Crystal record: Ru2SbSi (Fm-3m)

Ru2SbSi was built from Ru2GeSi (Fm-3m; itself made from RuSi by substitution) by replacing Ge by Sb.

Method
Our DFT code relaxed the cell in PBEsol, with our DFT code's soft PAW datasets, plane waves to 420 eV, Gaussian smearing of 0.1 eV. A copy was also relaxed with the machine-learned potential MACE-MPA-0 and revPBE (GPAW).

Computing times, on virtual CPUs of a shared Intel Xeon (Granite Rapids) server
Method | k-points | One run
PBEsol (our DFT code) | 11×11×11 | 43 s on 1 CPU
revPBE (GPAW) | 11×11×11 | not given
MACE-MPA-0 | n/a | under 1 s on 1 CPU
One run is the wall time to compute the 4-atom cell from scratch, at fixed geometry with those k-points, plus any analysis of its bands, orbitals and charges, which differs between methods.

PBEsol: This metal's shear constants change too much with the k-mesh or smearing to give. The plasma energy is the unscreened one, from the bands' slopes on the Fermi surface, which was sampled on a fine grid of its own, and not on the k-mesh. It is not the plasmon's energy, which is shifted by transitions between bands. Among metals that have been measured, Drude fits to optical data mostly come within 10% of such values for simple and noble metals. They are up to about 40% lower for transition metals and their compounds, and lower still for strongly correlated ones. The spins were started parallel, and another order may lie lower.

Structure
The crystal is cubic (Fm-3m). Its primitive cell in extended XYZ format, in Å:
4
Lattice="0 3.0847 3.0847 3.0847 0 3.0847 3.0847 3.0847 0" pbc="T T T"
Si 0 0 0
Sb 3.085 3.085 3.085
Ru 1.542 1.542 1.542
Ru 4.627 4.627 4.627

Stability
At 0 K, PBEsol finds no imaginary vibration at the zone centre.

Properties
Method | Formation energy (eV/atom) | Spin moment per atom (μB) | Volume per atom (Å³) | Drude plasma energy (mean over directions), in eV
PBEsol | −0.120 | 0.03 | 14.68 | 6.42
MACE-MPA-0 | −0.141 | n/a | 14.82 | n/a
revPBE | −0.045 | 0.04 | 15.31 | n/a

It has no band gap in PBEsol, and the states at the Fermi level are mainly Ru d.